Relaxed structures: MoCo2B4

Films of MoCo2B4 with (001) faces were cut to different thicknesses. Each has the bulk's composition, and bare surfaces. The in-plane lattice was held at the bulk's, and all atoms relaxed.

MoCo2B4 (Immm), relaxed in LDA (our DFT code):
{"group": "Immm", "cell": {"a": 2.985, "b": 3.01, "c": 12.247}, "sites": [["B", "4i", 0, 0, 0.3475], ["B", "4j", 0, 0.5, 0.075], ["Co", "4i", 0, 0, 0.1854], ["Mo", "2b", 0, 0.5, 0.5]]}

The (001) surface of MoCo2B4 (Immm), 6.2 Å film, relaxed in LDA (our DFT code):
7
Lattice="3.0104 0 0 0 2.9854 0 0 0 17.5775" pbc="T T F"
Co 1.505 1.493 6.591
B 0 0 6.883
B 0 1.493 7.852
Mo 1.505 0 8.789
B 0 1.493 9.726
B 0 0 10.694
Co 1.505 1.493 10.987

The (001) surface of MoCo2B4 (Immm), 12.3 Å film, relaxed in r2SCAN (our DFT code):
14
Lattice="3.0448 0 0 0 3.0126 0 0 0 23.7514" pbc="T T F"
Co 1.522 1.506 6.582
B 0 0 6.845
B 0 1.506 7.83
Mo 1.522 0 8.79
B 0 1.506 9.705
B 0 0 10.658
Co 1.522 1.506 11.088
Co 0 0 12.663
B 1.522 1.506 13.093
B 1.522 0 14.046
Mo 0 1.506 14.961
B 1.522 0 15.921
B 1.522 1.506 16.906
Co 0 0 17.169

The (001) surface of MoCo2B4 (Immm), 12.3 Å film, relaxed in PBEsol (VASP):
14
Lattice="3.0313 0 0 0 3.0066 0 0 0 23.7514" pbc="T T F"
Co 1.516 1.503 6.58
B 0 0 6.851
B 0 1.503 7.842
Mo 1.516 0 8.793
B 0 1.503 9.705
B 0 0 10.66
Co 1.516 1.503 11.086
Co 0 0 12.665
B 1.516 1.503 13.092
B 1.516 0 14.047
Mo 0 1.503 14.958
B 1.516 0 15.91
B 1.516 1.503 16.9
Co 0 0 17.171

The (001) surface of MoCo2B4 (Immm), 12.3 Å film, relaxed in LDA (our DFT code):
14
Lattice="3.0104 0 0 0 2.9854 0 0 0 23.7514" pbc="T T F"
Co 1.505 1.493 6.629
B 0 0 6.894
B 0 1.493 7.871
Mo 1.505 0 8.82
B 0 1.493 9.727
B 0 0 10.672
Co 1.505 1.493 11.094
Co 0 0 12.658
B 1.505 1.493 13.079
B 1.505 0 14.025
Mo 0 1.493 14.931
B 1.505 0 15.88
B 1.505 1.493 16.858
Co 0 0 17.122

The (001) surface of MoCo2B4 (Immm), 18.5 Å film, relaxed in LDA (our DFT code):
21
Lattice="3.0104 0 0 0 2.9854 0 0 0 29.9253" pbc="T T F"
Co 1.505 1.493 6.657
B 0 0 6.918
B 0 1.493 7.896
Mo 1.505 0 8.845
B 0 1.493 9.751
B 0 0 10.697
Co 1.505 1.493 11.121
Co 0 0 12.694
B 1.505 1.493 13.095
B 1.505 0 14.043
Mo 0 1.493 14.963
B 1.505 0 15.882
B 1.505 1.493 16.831
Co 0 0 17.232
Co 1.505 1.493 18.804
B 0 0 19.228
B 0 1.493 20.175
Mo 1.505 0 21.08
B 0 1.493 22.029
B 0 0 23.007
Co 1.505 1.493 23.268
